Relaxed structures: Y4AgHg2In

In Y4AgHg2In, every In atom was replaced by Ga or Cd. Each began in the structure of Y4AgHg2In, and the atoms and the lattice relaxed within its symmetry.

Y4AgHg2Ga (R-3m), relaxed in PBEsol:
{"group": "R-3m", "cell": {"a": 5.114, "c": 25.09}, "sites": [["Ag", "3b", 0, 0, 0.5], ["Ga", "3a", 0, 0, 0], ["Hg", "6c", 0, 0, 0.248], ["Y", "6c", 0, 0, 0.1235], ["Y", "6c", 0, 0, 0.3735]]}

Y4AgHg2Cd (R-3m), relaxed in PBEsol:
{"group": "R-3m", "cell": {"a": 5.16, "c": 25.276}, "sites": [["Ag", "3b", 0, 0, 0.5], ["Cd", "3a", 0, 0, 0], ["Hg", "6c", 0, 0, 0.2532], ["Y", "6c", 0, 0, 0.1274], ["Y", "6c", 0, 0, 0.3778]]}

Y4AgHg2Cd (R-3m), held on the lattice of Y4AgHg2In, relaxed in r2SCAN:
{"group": "R-3m", "cell": {"a": 5.233, "c": 25.699}, "sites": [["Ag", "3b", 0, 0, 0.5], ["Cd", "3a", 0, 0, 0], ["Hg", "6c", 0, 0, 0.2525], ["Y", "6c", 0, 0, 0.1273], ["Y", "6c", 0, 0, 0.3776]]}

Y4AgHg2Cd (R-3m), held on the lattice of Y4AgHg2In, relaxed in PBEsol:
{"group": "R-3m", "cell": {"a": 5.174, "c": 25.383}, "sites": [["Ag", "3b", 0, 0, 0.5], ["Cd", "3a", 0, 0, 0], ["Hg", "6c", 0, 0, 0.2531], ["Y", "6c", 0, 0, 0.1274], ["Y", "6c", 0, 0, 0.3778]]}
